Computed properties of Hg2NbF6 (P-31m)

The starting structure is a calculated one from the Alexandria database (agm005809065).

We optimised the atoms and lattice with plane-wave r2SCAN in our DFT code, keeping the symmetry. For comparison we relaxed it with PBEsol (our DFT code) and the machine-learned potential SevenNet-0.

Computing times, on virtual CPUs of a shared AMD EPYC server
Method | k-points | One run
r2SCAN (our DFT code) | 7×7×5 | 38 s on 1 CPU
r2SCAN (VASP) | 7×7×5 | not given
PBEsol (our DFT code) | 7×7×5 | 23 s on 1 CPU
r2SCAN+D3(BJ)-ATM (our DFT code) | 7×7×5 | 21 s on 1 CPU
HSE06 (our DFT code) | 7×7×5 | 39 s on 6 CPUs
SevenNet-0 | n/a | under 1 s on 1 CPU
One run is the wall time to compute the 9-atom cell from scratch, at fixed geometry with those k-points, plus any analysis of its bands, orbitals and charges, which differs between methods.

The density of states is a broadened average over interpolated bands, and can be 20% or more from the value at the Fermi level itself.

Trigonal, P-31m (No. 162), with a = 4.981 Å, c = 7.000 Å
F 6k (0, 0.3081, 0.338)
Nb 1b (0, 0, 1/2)
Hg 2c (1/3, 2/3, 0)

At 0 K, PBEsol finds a vibration that is very soft or unstable.

Formation energy (eV/atom): r2SCAN gives −2.552, PBEsol gives −2.341, SevenNet-0 gives −2.288
Volume per atom (Å³): r2SCAN gives 16.71, PBEsol gives 16.70, SevenNet-0 gives 18.51
Bulk modulus (GPa): PBEsol gives 30
Density of states at E_F (states/eV per atom): r2SCAN gives 0.07, PBEsol gives 0.07
Highest phonon at Γ (cm⁻¹): PBEsol gives 657, SevenNet-0 gives 626

It has no band gap in r2SCAN, and the states at the Fermi level are mainly Hg s. It has none in HSE06 either.